Computed properties of TaVCo4 (F-43m)

TaVCo4 was built from TaNbCo4 (F-43m; itself made from TaCo2 by substitution) by replacing Nb by V.

VASP relaxed the cell in PBEsol, with PBE PAW potentials (V_sv, Co, Ta_pv), a 500 eV cutoff, Gaussian smearing of 0.1 eV. That geometry also served for PBE (GPAW). A copy was also relaxed with the machine-learned potential MACE-MPA-0.

Computing times, on virtual CPUs of a shared server
Method | k-points | One run
PBEsol (VASP) | 10×10×10 | not given
PBE (GPAW) | 10×10×10 | 6 min on 2 CPUs
MACE-MPA-0 | n/a | under 1 s on 1 CPU
One run is the wall time to compute the 6-atom cell from scratch, at fixed geometry with those k-points, plus any analysis of its bands, orbitals and charges, which differs between methods.

The density of states is a broadened average over interpolated bands, and can be 20% or more from the value at the Fermi level itself. The spins were started parallel, and another order may lie lower.

The crystal is cubic (F-43m). Its primitive cell in POSCAR format:
TaVCo4
1.0
-3.2653 -3.2653 0
-3.2653 0 -3.2653
0 -3.2653 -3.2653
Co V Ta
4 1 1
Direct
0.6245 0.6245 0.1264
0.6245 0.6245 0.6245
0.1264 0.6245 0.6245
0.6245 0.1264 0.6245
0.25 0.25 0.25
0 0 0

At 0 K, MACE-MPA-0 finds no imaginary vibration in a supercell of 48 atoms.

Property | Method and value
Formation energy (eV/atom) | PBEsol gives −0.166, MACE-MPA-0 gives −0.120
Spin moment per atom (μB) | PBEsol gives 0.15, PBE gives 0.00
Volume per atom (Å³) | PBEsol gives 11.61, MACE-MPA-0 gives 12.28
Bulk modulus (GPa) | MACE-MPA-0 gives 192
Density of states at E_F (states/eV per atom) | PBEsol gives 1.72, PBE gives 1.76

It has no band gap in PBEsol, and the states at the Fermi level are mainly Co d and V d.